Relaxed structures: ScGaAl2N4

Films of ScGaAl2N4 with (110) faces were cut to different thicknesses. Each has the bulk's composition, and bare surfaces. The in-plane lattice was held at the bulk's, and all atoms relaxed.

The (110) surface of ScGaAl2N4 (P4mm), 4.3 Å film, relaxed in PBE (VASP):
16
Lattice="8.4278 0 0 0 4.2855 0 0 0 15.1427" pbc="T T F"
Sc 4.241 2.143 6.436
N 4.319 0 6.522
N 8.378 0 6.512
N 1.957 2.143 6.459
N 6.444 2.143 6.503
Ga 2.022 0 6.572
Al 6.381 0 6.64
Al 8.397 2.143 6.623
Al 8.397 0 8.519
Al 6.381 2.143 8.503
N 6.444 0 8.64
Ga 2.022 2.143 8.571
N 4.319 2.143 8.621
N 8.378 2.143 8.631
N 1.957 0 8.684
Sc 4.241 0 8.707

The (110) surface of ScGaAl2N4 (P4mm), 6.4 Å film, relaxed in PBE (VASP):
24
Lattice="8.4278 0 0 0 4.2855 0 0 0 17.2855" pbc="T T F"
N 4.355 0 6.429
Sc 4.268 2.143 6.391
Ga 1.984 0 6.519
N 1.948 2.143 6.471
N 8.377 0 6.595
N 6.444 2.143 6.586
Al 6.391 0 6.671
Al 8.389 2.143 6.695
N 1.999 0 8.643
Sc 4.187 0 8.643
N 6.411 0 8.643
Al 8.419 0 8.643
Ga 2.088 2.143 8.643
N 4.265 2.143 8.643
Al 6.347 2.143 8.643
N 8.393 2.143 8.643
Al 6.391 0 10.615
Al 8.389 2.143 10.59
N 8.377 0 10.69
N 6.444 2.143 10.7
Ga 1.984 0 10.766
N 1.948 2.143 10.814
N 4.355 0 10.856
Sc 4.268 2.143 10.894

The (110) surface of ScGaAl2N4 (P4mm), 8.6 Å film, relaxed in PBE (VASP):
32
Lattice="8.4278 0 0 0 4.2855 0 0 0 19.4282" pbc="T T F"
N 4.397 0 6.414
Sc 4.3 2.143 6.365
Ga 1.942 0 6.535
N 1.927 2.143 6.468
N 8.361 0 6.648
N 6.458 2.143 6.629
Al 6.403 0 6.714
Al 8.379 2.143 6.745
N 2 0 8.639
Sc 4.192 0 8.592
Ga 2.084 2.143 8.6
N 4.259 2.143 8.574
N 6.404 0 8.712
Al 8.417 0 8.712
Al 6.352 2.143 8.682
N 8.402 2.143 8.717
Al 6.352 0 10.746
N 8.402 0 10.711
N 6.404 2.143 10.716
Al 8.417 2.143 10.716
Ga 2.084 0 10.828
N 2 2.143 10.79
Sc 4.192 2.143 10.836
N 4.259 0 10.854
Al 8.379 0 12.684
Al 6.403 2.143 12.715
N 6.458 0 12.799
N 8.361 2.143 12.78
Ga 1.942 2.143 12.894
N 1.927 0 12.96
N 4.397 2.143 13.014
Sc 4.3 0 13.064

The (110) surface of ScGaAl2N4 (P4mm), 10.7 Å film, relaxed in PBE (VASP):
40
Lattice="8.4278 0 0 0 4.2855 0 0 0 21.571" pbc="T T F"
N 4.414 0 6.405
Sc 4.314 2.143 6.363
Ga 1.926 0 6.55
N 1.922 2.143 6.495
N 6.464 2.143 6.645
Al 6.412 0 6.726
N 8.361 0 6.672
Al 8.377 2.143 6.773
Sc 4.2 0 8.577
Ga 2.071 2.143 8.625
N 4.269 2.143 8.567
N 1.992 0 8.652
N 6.414 0 8.735
Al 8.406 0 8.747
Al 6.363 2.143 8.706
N 8.389 2.143 8.755
Ga 2.067 0 10.785
N 4.267 0 10.785
Al 6.356 0 10.785
N 8.4 0 10.785
N 2 2.143 10.785
Sc 4.206 2.143 10.785
N 6.403 2.143 10.785
Al 8.412 2.143 10.785
N 6.414 0 12.836
Al 8.406 0 12.824
N 8.389 2.143 12.816
N 1.992 0 12.919
Ga 2.071 2.143 12.946
Al 6.363 2.143 12.865
Sc 4.2 0 12.994
N 4.269 2.143 13.004
Al 6.412 0 14.845
Al 8.377 2.143 14.798
N 8.361 0 14.899
N 6.464 2.143 14.926
Ga 1.926 0 15.021
N 1.922 2.143 15.076
N 4.414 0 15.166
Sc 4.314 2.143 15.208
